Crystal record: Hf3Zr4TaN8 (P3m1)

The starting structure is that of ZrN (P6_3/mmc), with 1/8 of the Zr replaced by Ta and 3/8 of the Zr replaced by Hf in one ordered arrangement.

How was it computed?
We optimised the atoms and lattice with plane-wave r2SCAN in VASP, keeping the symmetry. We then ran the hybrid HSE06 (VASP) on the result. For comparison we relaxed it with the machine-learned potential PET-OMat-S.

Computing times, on virtual CPUs of a shared Intel Xeon server
Method | k-points | One run
r2SCAN (VASP) | 12×12×2 | 5.4 min on 8 CPUs
TPSS (VASP) | 12×12×2 | 11 min on 4 CPUs
mBEEF (VASP) | 12×12×2 | 8.1 min on 4 CPUs
HSE06 (VASP) | 12×12×2 | 90 min on 16 CPUs
PET-OMat-S | n/a | under 1 s on 1 CPU
One run is the wall time to compute the 16-atom cell from scratch, at fixed geometry with those k-points, plus any analysis of its bands, orbitals and charges, which differs between methods. HSE06 (VASP) takes its exact exchange from every second k-point along each axis.

HSE06 tends to make a metal's bands too wide and its moments too large, so a GGA is often nearer to measurement. The density of states is a broadened average over interpolated bands, and can be 20% or more from the value at the Fermi level itself.

Where are the atoms?
The crystal is trigonal (P3m1). Its primitive cell in POSCAR format:
Hf3Zr4TaN8
1.0
3.1345 0 0
-1.5673 2.7146 0
0 0 21.9124
N Zr Hf Ta
8 4 3 1
Direct
0.3333 0.6667 0.9995
0.3333 0.6667 0.1272
0.3333 0.6667 0.2498
0.3333 0.6667 0.373
0.3333 0.6667 0.4999
0.3333 0.6667 0.6292
0.3333 0.6667 0.7486
0.3333 0.6667 0.8725
0.6667 0.3333 0.0634
0 0 0.4373
0.6667 0.3333 0.5617
0 0 0.9364
0 0 0.188
0.6667 0.3333 0.3116
0.6667 0.3333 0.8136
0 0 0.6883

What does the calculation predict?
Formation energy (eV/atom): r2SCAN gives −1.857, PET-OMat-S gives −1.684
Bulk modulus (GPa): PET-OMat-S gives 248
Density of states within 0.4 eV of E_F (states/eV per atom): r2SCAN gives 0.26, HSE06 gives 0.21

M11-L in the program VASP has no result, as it failed a test of convergence.

What is known of its stability?
At 0 K, PET-OMat-S finds no imaginary vibration in a supercell of 64 atoms.